Relaxed structures: AgCuSnTe3

Films of AgCuSnTe3 with (010) faces were cut to different thicknesses. Each has the bulk's composition, and bare surfaces. Indices refer to the conventional cell of the ordered crystal (P21/m). The in-plane lattice was held at the bulk's, and all atoms relaxed.

The (010) surface of AgCuSnTe3 (P21/m), 4.3 Å film, relaxed in PBEsol:
12
Lattice="8.6092 0.0007 0 -0.2278 8.2316 0 0 0 15.1468" pbc="T T F"
Te 5.731 3.597 5.971
Sn 2.348 3.736 6.445
Cu 8.21 4.07 6.397
Te 5.465 6.959 7.219
Ag 5.753 1.352 7.369
Te 8.411 6.382 7.492
Te -0.03 1.85 7.655
Ag 2.628 6.88 7.778
Te 2.917 1.273 7.928
Cu 0.172 4.162 8.749
Sn 6.033 4.496 8.702
Te 2.65 4.636 9.176

The (010) surface of AgCuSnTe3 (P21/m), 6.4 Å film, relaxed in PBEsol:
18
Lattice="8.6092 0.0007 0 -0.2278 8.2316 0 0 0 17.2937" pbc="T T F"
Te 0.303 5.826 6.103
Sn 2.2 2.929 6.505
Te 5.694 3.271 6.713
Ag 2.757 6.823 6.658
Te 5.338 7.607 6.701
Cu 8.22 3.596 7.031
Te 2.563 0.75 8.647
Ag 5.478 1.319 8.647
Te 8.479 1.693 8.647
Te 2.846 4.726 8.647
Cu 0.347 5.533 8.647
Sn 6.272 5.565 8.647
Cu 8.22 3.596 10.263
Te 5.694 3.271 10.58
Ag 2.757 6.823 10.636
Te 5.338 7.607 10.593
Sn 2.2 2.929 10.789
Te 0.303 5.826 11.191

The (010) surface of AgCuSnTe3 (P21/m), 8.6 Å film, relaxed in PBEsol:
24
Lattice="8.6092 0.0007 0 -0.2278 8.2316 0 0 0 19.4405" pbc="T T F"
Te 0.819 5.366 5.962
Te 5.325 7.058 6.141
Te 5.909 2.976 6.375
Sn 2.777 3.032 6.928
Cu 8.399 3.453 7.2
Ag 2.862 6.726 7.203
Sn 6.507 5.362 8.026
Ag 5.694 0.858 8.08
Cu 0.49 5.655 8.471
Te 8.492 1.519 8.745
Te 2.809 0.66 8.953
Te 2.837 4.742 9.253
Te 5.545 3.49 10.188
Te 5.573 7.573 10.487
Te -0.11 6.713 10.696
Cu 7.891 2.577 10.969
Sn 1.875 2.87 11.415
Ag 2.687 7.374 11.361
Ag 5.519 1.507 12.237
Cu -0.018 4.779 12.241
Sn 5.604 5.201 12.513
Te 2.472 5.256 13.065
Te 3.056 1.174 13.3
Te 7.563 2.867 13.479
